Magnetic moments of Mg2NiV2O8 (Cmce)

The starting structure is that of Mg2CoV2O8 (Cmce), with Co replaced by Ni.

VASP relaxed the atoms and the lattice in PBE+U, with PBE PAW potentials (O, Mg, V_pv, Ni_pv), a 520 eV cutoff, Gaussian smearing of 0.05 eV, U = 3.25 eV on V d, U = 6.2 eV on Ni d and 4×4×3 k-points along the computed cell's own vectors. r2SCAN was run once at that geometry, with no U, from the same starting spins. The spins are collinear and spin–orbit coupling is left out, so no moment has an orbital part. An atom's moment is the part within a sphere round it, so the atoms' moments needn't add up to the cell's. In a test, such moments on V to Ni lay typically 0.2 to 0.4 μB from measured ordered moments. In a test, a search of spin orders like the one below ended with antiparallel spins for three in four known antiferromagnets, and with parallel ones for seven in eight ferromagnets.

Computing times, on virtual CPUs of a shared server
Method | k-points | Work | Runs | Total CPU time
PBE+U (VASP) | 4×4×3 | 1 cell of 26 atoms, relaxed | 6 | 2.4 h
r2SCAN (VASP) | 4×4×3 | 1 cell of 26 atoms, fixed geometry | 1 | 50 min
A total includes any relaxation, mostly from another method's geometry, and further runs for band edges, spin states, other properties or references, whose cells and meshes can differ.

The PBE+U formation energy is against the pure elements, each relaxed by the same method but with no U on V or Ni. It includes the fitted corrections of Wang et al. (2021) that the Materials Project uses: −0.687 eV for each O, −1.700 eV for each V and −2.541 eV for each Ni. In a test on known compounds, such values lay typically 0.05 eV per atom from measured enthalpies, and over 0.18 in one case of ten. It doesn't show whether the crystal is stable against other compounds.

The crystal is orthorhombic (Cmce). Its 26-atom cell in extended XYZ format, in Å:
26
Lattice="3.0376 -5.8031 0 3.0376 5.8031 0 0 0 8.3783" pbc="T T T"
O 4.445 -1.356 4.187
O 4.445 1.356 4.192
O 1.407 1.356 8.376
O 1.407 -1.356 0.003
O 1.631 1.356 4.192
O 1.631 -1.356 4.187
O 4.668 -1.356 0.003
O 4.668 1.356 8.376
O 3.038 2.895 6.09
O 3.038 -2.895 2.289
O 3.038 2.908 1.901
O 3.038 -2.908 6.478
O 3.038 5.773 6.237
O 3.038 -5.773 2.141
O 3.038 0.03 2.048
O 3.038 -0.03 6.33
Mg 4.556 -1.561 6.284
Mg 4.556 1.561 2.095
Mg 1.519 1.561 2.095
Mg 1.519 -1.561 6.284
V 3.038 1.399 5.2
V 3.038 -1.399 3.179
V 3.038 4.404 1.011
V 3.038 -4.404 7.368
Ni 0 0 4.189
Ni 3.038 0 0

Spin moments in μB, in the same order of atoms:
PBE+U: 0.01 0.01 0.01 0.01 0.01 0.01 0.01 0.01 0.00 0.00 0.00 0.00 0.02 0.02 0.02 0.02 0.00 0.00 0.00 0.00 0.06 0.06 0.06 0.06 1.78 1.78
r2SCAN: 0.03 0.03 0.03 0.03 0.03 0.03 0.03 0.03 0.00 0.00 0.00 0.00 0.04 0.04 0.04 0.04 0.00 0.00 0.00 0.00 0.06 0.06 0.06 0.06 1.66 1.66

Net spin moment of the 26-atom cell: PBE+U gives 4.00 μB, r2SCAN gives 3.99 μB
Formation energy: PBE+U gives −2.476 eV/atom
Volume: PBE+U gives 11.36 Å³ per atom

In PBE+U the state given has parallel spins, and a gap at the computed k-points. Its spins started with sizes of 3 μB on V and 1 μB on Ni. The crystal was first relaxed from a start with parallel spins, and one other pattern of signs was then tried at that geometry. The first state is the one given. The other had antiparallel spins that cancel, and lay within 1 meV per atom of Ni of it, above or below. So small a difference leaves the true order open. The relaxation kept the symmetry of the atoms and their starting spins. Any distortions of under 0.02 Å were then averaged out.